Relaxed structures: Sn3SiO8

One point defect at a time was put into Sn3SiO8: O vacancy (next to 1 Si); Sn vacancy (site 1 of 2); Sn vacancy (site 2 of 2). The perfect cell has 36 atoms. Its lattice was held, and the atoms relaxed.

A neutral O vacancy (next to 1 Si) in Sn3SiO8 (C2/m), 36-atom cell, relaxed in PBE (VASP):
35
Lattice="-4.6185 3.1121 -4.7285 4.6242 3.1121 -4.734 0.0028 -6.2242 -4.7312" pbc="T T T"
O -1.383 0.032 -10.952
O 0.885 -1.73 -10.337
O 0.876 1.754 -10.345
Sn 0.025 0.005 -9.501
Si 0.012 3.117 -9.484
Sn -0.049 6.178 -9.406
O -0.834 -1.735 -8.609
O -0.866 1.757 -8.649
O -0.865 4.469 -8.575
O 3.645 -1.478 -8.483
O -3.279 0.017 -8.214
O 1.414 3.115 -8.199
O 1.322 -3.096 -8.09
O 1.378 0.054 -8.01
O -3.319 -3.117 -7.871
Sn 2.386 1.58 -7.172
Sn 2.277 -4.645 -7.064
Sn -2.303 -1.545 -7.116
Sn -2.303 1.581 -7.086
Sn 2.04 -1.506 -6.823
O -1.264 0.009 -6.36
O 3.394 3.116 -6.337
O 3.315 0.062 -6.066
O -1.305 -3.123 -6.027
O -1.382 3.138 -6.026
O -3.745 1.383 -5.558
O 0.934 1.831 -5.628
O 0.793 -4.497 -5.495
Sn 0.203 -0.014 -4.895
Si 0.022 3.117 -4.745
Si -0.183 -3.336 -4.548
O -0.751 -1.78 -3.999
O -0.813 1.696 -3.96
O 1.263 0.013 -3.128
Sn -2.249 1.549 -2.417

A neutral Sn vacancy (site 1 of 2) in Sn3SiO8 (C2/m), 36-atom cell, spin-polarized, relaxed in PBE (VASP):
{"group": "P-1", "cell": {"a": 7.306, "b": 7.313, "c": 7.818, "alpha": 86.95, "beta": 87.0, "gamma": 78.43}, "sites": [["O", "2i", 0.0643, 0.2497, 0.8697], ["O", "2i", 0.0774, 0.7772, 0.4204], ["O", "2i", 0.0865, 0.3592, 0.2216], ["O", "2i", 0.1114, 0.9427, 0.7471], ["O", "2i", 0.1984, 0.3981, 0.5708], ["O", "2i", 0.2593, 0.561, 0.9067], ["O", "2i", 0.2596, 0.9667, 0.0911], ["O", "2i", 0.2692, 0.0875, 0.454], ["O", "2i", 0.39, 0.0984, 0.7151], ["O", "2i", 0.3976, 0.5792, 0.2073], ["O", "2i", 0.4141, 0.7018, 0.5482], ["O", "2i", 0.4565, 0.2826, 0.0761], ["Si", "1e", 0.5, 0.5, 0], ["Si", "2i", 0.1506, 0.1734, 0.6631], ["Sn", "1a", 0, 0, 0], ["Sn", "1c", 0, 0.5, 0], ["Sn", "2i", 0.1645, 0.6695, 0.6605], ["Sn", "2i", 0.34, 0.8375, 0.3125], ["Sn", "2i", 0.3416, 0.3308, 0.3296]]}

A neutral Sn vacancy (site 2 of 2) in Sn3SiO8 (C2/m), 36-atom cell, spin-polarized, relaxed in PBE (VASP):
{"group": "P-1", "cell": {"a": 7.306, "b": 7.313, "c": 7.818, "alpha": 86.95, "beta": 87.0, "gamma": 78.43}, "sites": [["O", "2i", 0.0673, 0.7763, 0.4287], ["O", "2i", 0.0726, 0.2615, 0.8492], ["O", "2i", 0.0847, 0.3611, 0.2205], ["O", "2i", 0.1349, 0.955, 0.7301], ["O", "2i", 0.2094, 0.4012, 0.5717], ["O", "2i", 0.2497, 0.9801, 0.1047], ["O", "2i", 0.2591, 0.5568, 0.9092], ["O", "2i", 0.2761, 0.095, 0.4526], ["O", "2i", 0.3946, 0.5825, 0.2058], ["O", "2i", 0.4034, 0.1149, 0.7518], ["O", "2i", 0.4115, 0.7016, 0.5511], ["O", "2i", 0.4634, 0.2782, 0.0864], ["Si", "1e", 0.5, 0.5, 0], ["Si", "2i", 0.1746, 0.1734, 0.6581], ["Sn", "1c", 0, 0.5, 0], ["Sn", "1d", 0.5, 0, 0], ["Sn", "2i", 0.1656, 0.6717, 0.6709], ["Sn", "2i", 0.3199, 0.8422, 0.325], ["Sn", "2i", 0.3384, 0.3377, 0.331]]}
